Relaxed structures: SrTi2SnS6

Hydrostatic pressure was applied to SrTi2SnS6. The atoms and the lattice relaxed at each pressure.

SrTi2SnS6 (P4/mmm), unstable to distortion according to a learned potential, relaxed in vdW-DF (SIESTA):
{"group": "P4/mmm", "cell": {"a": 4.831, "c": 9.681}, "sites": [["S", "1c", 0.5, 0.5, 0], ["S", "1d", 0.5, 0.5, 0.5], ["S", "4i", 0, 0.5, 0.2489], ["Sn", "1a", 0, 0, 0], ["Sr", "1b", 0, 0, 0.5], ["Ti", "2h", 0.5, 0.5, 0.2501]]}

SrTi2SnS6 (P4/mmm), at 2 GPa, relaxed in PBEsol (VASP):
{"group": "P4/mmm", "cell": {"a": 4.662, "c": 9.326}, "sites": [["S", "1c", 0.5, 0.5, 0], ["S", "1d", 0.5, 0.5, 0.5], ["S", "4i", 0, 0.5, 0.245], ["Sn", "1a", 0, 0, 0], ["Sr", "1b", 0, 0, 0.5], ["Ti", "2h", 0.5, 0.5, 0.2497]]}

SrTi2SnS6 (P4/mmm), at 2 GPa, relaxed in vdW-DF (SIESTA):
{"group": "P4/mmm", "cell": {"a": 4.789, "c": 9.598}, "sites": [["S", "1c", 0.5, 0.5, 0], ["S", "1d", 0.5, 0.5, 0.5], ["S", "4i", 0, 0.5, 0.2488], ["Sn", "1a", 0, 0, 0], ["Sr", "1b", 0, 0, 0.5], ["Ti", "2h", 0.5, 0.5, 0.2502]]}

SrTi2SnS6 (P4/mmm), at 4 GPa, relaxed in PBEsol (VASP):
{"group": "P4/mmm", "cell": {"a": 4.629, "c": 9.263}, "sites": [["S", "1c", 0.5, 0.5, 0], ["S", "1d", 0.5, 0.5, 0.5], ["S", "4i", 0, 0.5, 0.245], ["Sn", "1a", 0, 0, 0], ["Sr", "1b", 0, 0, 0.5], ["Ti", "2h", 0.5, 0.5, 0.2499]]}

SrTi2SnS6 (P4/mmm), at 4 GPa, relaxed in vdW-DF (SIESTA):
{"group": "P4/mmm", "cell": {"a": 4.753, "c": 9.523}, "sites": [["S", "1c", 0.5, 0.5, 0], ["S", "1d", 0.5, 0.5, 0.5], ["S", "4i", 0, 0.5, 0.2487], ["Sn", "1a", 0, 0, 0], ["Sr", "1b", 0, 0, 0.5], ["Ti", "2h", 0.5, 0.5, 0.2503]]}

SrTi2SnS6 (P4/mmm), at 6 GPa, relaxed in PBEsol (VASP):
{"group": "P4/mmm", "cell": {"a": 4.6, "c": 9.204}, "sites": [["S", "1c", 0.5, 0.5, 0], ["S", "1d", 0.5, 0.5, 0.5], ["S", "4i", 0, 0.5, 0.2449], ["Sn", "1a", 0, 0, 0], ["Sr", "1b", 0, 0, 0.5], ["Ti", "2h", 0.5, 0.5, 0.25]]}

SrTi2SnS6 (P4/mmm), at 6 GPa, relaxed in vdW-DF (SIESTA):
{"group": "P4/mmm", "cell": {"a": 4.718, "c": 9.454}, "sites": [["S", "1c", 0.5, 0.5, 0], ["S", "1d", 0.5, 0.5, 0.5], ["S", "4i", 0, 0.5, 0.2485], ["Sn", "1a", 0, 0, 0], ["Sr", "1b", 0, 0, 0.5], ["Ti", "2h", 0.5, 0.5, 0.2504]]}
